Relaxed structures: BAlN2

The amount of O in strained BAlN2 was varied, by putting it in place of one N atom in cells of 32, 16 and 8 atoms. In each cell the atoms and the lattice normal to the strained plane relaxed.

O substituting for N in BAlN2 (P-4m2), under -1% of biaxial strain in the (001) plane (on the ordered crystal's own axes), 6.25% O, spin-polarized, relaxed in PBEsol (GPAW):
32
Lattice="0.0272 -5.5371 -4.1679 -5.5099 0 -4.132 5.5643 0 -4.2038" pbc="T T T"
N 1.423 -2.78 -9.225
N -1.336 -2.748 -9.205
B 2.816 -2.779 -8.364
B 0.044 -2.762 -8.35
N 2.824 -4.175 -7.51
N -2.731 -4.114 -7.479
N 0.038 -4.145 -7.495
N 0.059 -1.374 -7.449
Al -1.343 -4.191 -6.257
Al 1.429 -4.157 -6.288
Al 4.201 -4.143 -6.277
Al 1.462 -1.41 -6.284
Al -4.075 -4.127 -6.248
Al -1.336 -1.394 -6.241
O 1.825 0 -5.254
N 1.396 -2.758 -5.057
N -1.363 -2.79 -5.037
N -4.146 0 -5.016
N -1.454 0 -5.023
N 4.276 0 -5.021
B 0.017 -2.775 -4.182
B 2.788 -2.759 -4.196
B -2.799 0 -4.165
B 2.949 0 -4.191
B -5.487 0 -4.125
B -0.447 0 -3.88
N 0.032 -4.163 -3.281
N -2.758 -1.423 -3.311
N 0.011 -1.393 -3.327
N 2.797 -1.363 -3.342
Al 1.402 -1.38 -2.12
Al -1.37 -1.347 -2.089

O substituting for N in BAlN2 (P-4m2), under -1% of biaxial strain in the (001) plane (on the ordered crystal's own axes), 12.5% O, relaxed in PBEsol (GPAW):
16
Lattice="0 5.5371 0 -5.5371 0 -0.0776 -2.7094 2.7686 4.146" pbc="T T T"
B -2.871 2.772 -0.022
B -2.745 5.541 -0.026
B -5.145 2.772 0.251
N -5.547 1.37 0.794
N -2.759 1.373 0.825
N -5.547 4.174 0.794
N -2.759 4.171 0.825
Al -4.169 1.427 2.016
Al -4.169 4.117 2.016
Al -1.395 4.164 2.078
Al -1.395 6.917 2.078
O -4.41 5.541 3.092
N -6.86 2.772 3.212
N -6.889 5.541 3.248
N -4.077 2.772 3.279
B -2.71 2.772 4.145

O substituting for N in BAlN2 (P-4m2), under -1% of biaxial strain in the (001) plane (on the ordered crystal's own axes), 25% O, relaxed in PBEsol (GPAW):
8
Lattice="-2.7686 2.7686 -0.0839 2.7686 2.7686 0.0839 -0.1294 -2.7686 -4.216" pbc="T T T"
B -2.398 -0.014 -3.974
N -0.077 -1.373 -3.376
N -0.077 1.345 -3.376
Al -1.492 1.361 -2.209
Al 1.277 1.379 -2.125
N -1.364 2.754 -0.967
O 1.105 2.754 -0.996
B -0.08 2.754 -0.029
